Crystal record: Hg3Zn3Se2S2Te2 (Cm)

Hg3Zn3Se2S2Te2 was built from Hg3Zn3Se4Te2 (Cm; itself made from ZnSe by substitution) by replacing 50% of the Se by S in an ordered pattern.

The geometry is from r2SCAN (our DFT code, 500 eV cutoff) under symmetry constraints. Single-point runs followed with the hybrid HSE06 (VASP). Values from PBEsol (our DFT code) follow a separate relaxation.

Computing times, on virtual CPUs of a shared AMD EPYC server
Method | k-points | One run
r2SCAN (our DFT code) | 6×6×3 | 3.8 min on 1 CPU
PBEsol (our DFT code) | 6×6×3 | 2.4 min on 1 CPU
TASK (VASP) | 6×6×3 | not given
r2SCAN+D3(BJ) (our DFT code) | 6×6×3 | 1.8 min on 1 CPU
HSE06 (VASP) | 4×4×2 | not given
r2SCANh (our DFT code) | 4×4×2 | 1.8 min on 4 CPUs
One run is the wall time to compute the 12-atom cell from scratch, at fixed geometry with those k-points, plus any analysis of its bands, orbitals and charges, which differs between methods. Semilocal runs correct the energies, forces and stresses of r2SCANh (our DFT code) for a coarse k-mesh, and a single run's time leaves them out.

Spin-orbit coupling is left out of the properties listed below, though the crystal holds Hg and Te. The formation energy's elemental references include the S8 molecule.

The crystal is monoclinic, Cm (No. 8), with a = 15.576 Å, b = 4.242 Å, c = 10.094 Å, β = 105.6°. Its sites are Zn 2a (0.5424, 0, 0.0988), 2a (0.2859, 0, 0.0787), 2a (0.2205, 0, 0.4499); S 2a (0.4309, 0, 0.2210), 2a (0.4897, 0, 0.8578); Se 2a (0.0989, 0, 0.5633), 2a (0.8114, 0, 0.5025); Te 2a (0.1464, 0, 0.1811), 2a (0.7734, 0, 0.9253); Hg 2a (0.8967, 0, 0.7692), 2a (0.6114, 0, 0.7298), 2a (0.9424, 0, 0.3726).

Property | Method and value
Band gap (eV) | r2SCAN gives 0.38, HSE06 gives 0.88, PBEsol gives 0.00
Formation energy (eV/atom) | r2SCAN gives −0.461, PBEsol gives −0.358
Volume per atom (Å³) | r2SCAN gives 26.76, PBEsol gives 26.13
Bulk modulus (GPa) | PBEsol gives 55
Harmonic-mean electron mass (m_e) | r2SCAN gives 0.056
Harmonic-mean hole mass (m_e) | r2SCAN gives 0.14

In r2SCAN the conduction edge is mainly Hg s and Zn s.

At 0 K, r2SCAN finds no imaginary vibration at the zone centre. Its r2SCAN energy of mixing from Hg3Zn3Se4Te2 and Hg3Zn3S4Te2 in the Cm structure is −7 meV/atom.